Crystal record: SrIrZnGa (R3m)

SrIrZnGa was modelled from SrPdZnGa (R3m) by replacing Pd by Ir.

Method
Structure relaxed by r2SCAN in our DFT code. Relaxed separately: PBEsol (our DFT code).

Computing times, on virtual CPUs of a shared AMD EPYC server
Method | k-points | One run
r2SCAN (our DFT code) | 11×11×11 | 1.7 min on 1 CPU
PBEsol (our DFT code) | 11×11×11 | 45 s on 1 CPU
TM (VASP) | 11×11×11 | not given
r2SCAN+rVV10 (VASP) | 11×11×11 | not given
HSE06 (our DFT code) | 9×9×9 | 2.6 min on 6 CPUs
HISS (our DFT code) | 9×9×9 | 93 s on 6 CPUs
One run is the wall time to compute the 4-atom cell from scratch, at fixed geometry with those k-points, plus any analysis of its bands, orbitals and charges, which differs between methods.

The plasma energy is the unscreened one, from the bands' slopes on the Fermi surface, which was sampled on a fine grid of its own, and not on the k-mesh. It is not the plasmon's energy, which is shifted by transitions between bands. Among metals that have been measured, Drude fits to optical data mostly come within 10% of such values for simple and noble metals. They are up to about 40% lower for transition metals and their compounds, and lower still for strongly correlated ones. The mean over directions is a root mean square, and can be far from the value in any one direction: here the values in the basal plane and along c differ by a factor of up to 3.6. Spin-orbit coupling can matter with Ir: in tests on metals with 5d elements, it lowered the plasma energy by 5% typically and 17% at most. The resistivity is only the part that phonons cause in a perfect, ordered crystal, by the Boltzmann equation with harmonic phonons and no thermal expansion. In tests, half of 74 compounds measured 1.1 to 2 times r2SCAN's value, or 1.2 to 2.1 times PBEsol's, in part from their defects. A quarter measured more, carbides often several times as much, and a few about a third less than was computed. Spin-orbit coupling is left out, and can matter with Ir: in tests with Ta, W, Re, Ir and Pt, leaving it out put the resistivity 4 to 36% low. The mean over directions is the inverse of the mean conductivity, and is near a polycrystal's value.

Structure
data_SrIrZnGa
_symmetry_space_group_name_H-M 'R3m'
_symmetry_Int_Tables_number 160
_cell_length_a 4.333
_cell_length_b 4.333
_cell_length_c 16.616
_cell_angle_alpha 90
_cell_angle_beta 90
_cell_angle_gamma 120
loop_
_atom_site_label
_atom_site_fract_x
_atom_site_fract_y
_atom_site_fract_z
Zn1 0 0 0.4693
Ga1 0 0 0.1923
Sr1 0 0 0.0027
Ir1 0 0 0.8167

Properties
Formation energy (eV/atom): r2SCAN gives −0.444, PBEsol gives −0.348
Volume per atom (Å³): r2SCAN gives 22.52, PBEsol gives 22.02
Resistivity from phonons at 300 K (mean over directions), in μΩ cm: r2SCAN gives 33.5, PBEsol gives 36.4
Drude plasma energy (mean over directions), in eV: r2SCAN gives 4.33, PBEsol gives 4.31

It has no band gap in r2SCAN. It has none in HSE06 or HISS either.

Stability
At 0 K, r2SCAN finds no imaginary vibration in a supercell of 256 atoms.